Relaxed structures: Li3P

In Li3P, every P atom was replaced by As or Sb. Each began in the structure of Li3P, and the atoms and the lattice relaxed within its symmetry.

Li3P (Pm-3n), relaxed in WC (GPAW):
{"group": "Pm-3n", "cell": {"a": 4.761}, "sites": [["Li", "6c", 0, 0.5, 0.25], ["P", "2a", 0, 0, 0]]}

Li3P (Pm-3n), relaxed in vdW-DF2 (VASP):
{"group": "Pm-3n", "cell": {"a": 4.795}, "sites": [["Li", "6c", 0, 0.5, 0.25], ["P", "2a", 0, 0, 0]]}

Li3As (Pm-3n), relaxed in PBEsol (VASP):
{"group": "Pm-3n", "cell": {"a": 4.863}, "sites": [["As", "2a", 0, 0, 0], ["Li", "6c", 0, 0.5, 0.25]]}

Li3As (Pm-3n), relaxed in WC (GPAW):
{"group": "Pm-3n", "cell": {"a": 4.905}, "sites": [["As", "2a", 0, 0, 0], ["Li", "6c", 0, 0.5, 0.25]]}

Li3As (Pm-3n), relaxed in vdW-DF2 (VASP):
{"group": "Pm-3n", "cell": {"a": 4.972}, "sites": [["As", "2a", 0, 0, 0], ["Li", "6c", 0, 0.5, 0.25]]}

Li3Sb (Pm-3n), relaxed in PBEsol (VASP):
{"group": "Pm-3n", "cell": {"a": 5.192}, "sites": [["Li", "6c", 0, 0.5, 0.25], ["Sb", "2a", 0, 0, 0]]}

Li3Sb (Pm-3n), relaxed in WC (GPAW):
{"group": "Pm-3n", "cell": {"a": 5.224}, "sites": [["Li", "6c", 0, 0.5, 0.25], ["Sb", "2a", 0, 0, 0]]}

Li3Sb (Pm-3n), relaxed in vdW-DF2 (VASP):
{"group": "Pm-3n", "cell": {"a": 5.322}, "sites": [["Li", "6c", 0, 0.5, 0.25], ["Sb", "2a", 0, 0, 0]]}

Li3As (Pm-3n), held on the lattice of Li3P, relaxed in WC (GPAW):
{"group": "Pm-3n", "cell": {"a": 4.761}, "sites": [["As", "2a", 0, 0, 0], ["Li", "6c", 0, 0.5, 0.25]]}

Li3As (Pm-3n), held on the lattice of Li3P, relaxed in vdW-DF2 (VASP):
{"group": "Pm-3n", "cell": {"a": 4.795}, "sites": [["As", "2a", 0, 0, 0], ["Li", "6c", 0, 0.5, 0.25]]}
